SrMoCO2 (P4/mmm)

This crystal was modelled from SrMoNO2 (P4/mmm) by replacing N by C.

Method
We optimised the atoms and lattice with plane-wave r2SCAN in VASP, keeping the symmetry. We then ran the hybrid HSE06 (VASP) on the result. For comparison we relaxed it with PBEsol (VASP).

Computing times, on virtual CPUs of a shared Intel Xeon server
Method | k-points | One run
r2SCAN (VASP) | 9×9×9 | not given
PBEsol (VASP) | 9×9×9 | not given
r2SCAN+rVV10 (VASP) | 9×9×9 | not given
HSE06 (VASP) | 8×8×8 | not given
RPA@r2SCAN (VASP) | n/a | not given
PBEsol+DMFT (w2dynamics) | 12×12×12 | 11 min on 8 CPUs
One run is the wall time to compute the 5-atom cell from scratch, at fixed geometry with those k-points, plus any analysis of its bands, orbitals and charges, which differs between methods. HSE06 (VASP) takes its exact exchange from every second k-point along each axis. The RPA's time for a cell covers about twenty starts of its program, on the primitive cell and several k-meshes, which count as one run. DMFT's k-points and times are for primitive cells, which can have fewer atoms, and one run covers its bands and all the iterations of its loop.

A machine-learned potential finds that this structure, once disturbed, distorts and gains at least 91 meV per atom. The formation energy's elemental references include diamond-cubic C. HSE06 tends to make a metal's bands too wide and its moments too large, so a GGA is often nearer to measurement. The density of states is a broadened average over interpolated bands, and can be 20% or more from the value at the Fermi level itself.

Structure
data_SrMoCO2
_symmetry_space_group_name_H-M 'P4/mmm'
_symmetry_Int_Tables_number 123
_cell_length_a 4.01
_cell_length_b 4.01
_cell_length_c 4.032
_cell_angle_alpha 90
_cell_angle_beta 90
_cell_angle_gamma 90
loop_
_atom_site_label
_atom_site_fract_x
_atom_site_fract_y
_atom_site_fract_z
C1 0.5 0.5 0
O1 0 0.5 0.5
Sr1 0 0 0
Mo1 0.5 0.5 0.5

Properties
Property | r2SCAN | HSE06 | PBEsol
Formation energy (eV/atom) | −1.468 | n/a | −1.348
Volume per atom (Å³) | 12.97 | n/a | 12.75
Density of states at E_F (states/eV per atom) | 0.40 | 0.13 | 0.47

It has no band gap in r2SCAN, and the states at the Fermi level are mainly C p, Mo d and O p. It has none in HSE06 either. With 12×12×12 k-points in place of 9×9×9, r2SCAN gives a density of states at E_F of 0.32 states/eV per atom. Dynamical mean-field theory (PBEsol+DMFT in w2dynamics; U = 3.7 eV and J = 0.53 eV on Mo d; a static U of 8 eV on O p) describes the paramagnet at 600 K. Such results depend on U and J, and some true Mott insulators stay metals. The paramagnet is a Fermi liquid. It has a mass enhancement of 1.1 and no large unscreened d moment.

Stability
At 0 K, the machine-learned potential PET-OMAD-S finds it unstable, with imaginary vibration at the zone centre (down to 376i cm⁻¹). The RPA's numerical error is about 5 meV per atom in a crystal with a clear gap and 15 in one without, or at times three times that, so it doesn't resolve smaller differences. In RPA@r2SCAN (VASP), at the r2SCAN geometry, this crystal's formation energy from the elements is −1.325 eV/atom.